Crystal record: Al2GaB3N3P3 (P-62m)

Al2GaB3N3P3 was derived from AlBNP (P-6m2; itself made from BN by substitution) by replacing 33.3% of the Al by Ga in an ordered pattern.

We optimised the atoms and lattice with plane-wave PBE+D3(BJ) in VASP, keeping the symmetry. We then ran the hybrid HSE06@PBE (GPAW) on the result. For comparison we relaxed it with r2SCAN+rVV10 (VASP).

Computing times, on virtual CPUs of a shared server
Method | k-points | One run
PBE+D3(BJ) (VASP) | 6×6×4 | not given
r2SCAN+rVV10 (VASP) | 6×6×4 | not given
HSE06@PBE (GPAW) | 3×3×2 | 71 s on 2 CPUs
One run is the wall time to compute the 12-atom cell from scratch, at fixed geometry with those k-points, plus any analysis of its bands, orbitals and charges, which differs between methods.

The formation energy's elemental references include orthorhombic P.

The crystal is hexagonal (P-62m). Its primitive cell in extended XYZ format, in Å:
12
Lattice="4.7569 0 -2.7464 -4.7569 0 -2.7464 0 6.5842 0" pbc="T T T"
B 0 0 0
B -1.586 0 -2.746
B 1.586 0 -2.746
N 1.618 3.292 -0.934
N 0 3.292 -3.624
N -1.618 3.292 -0.934
Ga 0 3.292 0
Al -1.586 3.292 -2.746
Al 1.586 3.292 -2.746
P -3.171 0 -1.831
P 0 0 -1.831
P 3.171 0 -1.831

At 0 K, PBE+D3(BJ) finds no imaginary vibration at the zone centre.

Property | Method and value
Band gap (eV) | PBE+D3(BJ) gives 0.19, HSE06@PBE gives 0.52, r2SCAN+rVV10 gives 0.53
Formation energy (eV/atom) | PBE+D3(BJ) gives −0.329
Volume per atom (Å³) | PBE+D3(BJ) gives 14.34, r2SCAN+rVV10 gives 14.97
Bulk modulus (GPa) | PBE+D3(BJ) gives 81
Shear modulus (GPa) | PBE+D3(BJ) gives 47

Local-orbital LDA in the program CP2K disagrees on the formation energy, giving −0.458 eV/atom. The machine-learned potential SevenNet-0+D3(BJ) has no result, as it relaxes the crystal to another structure.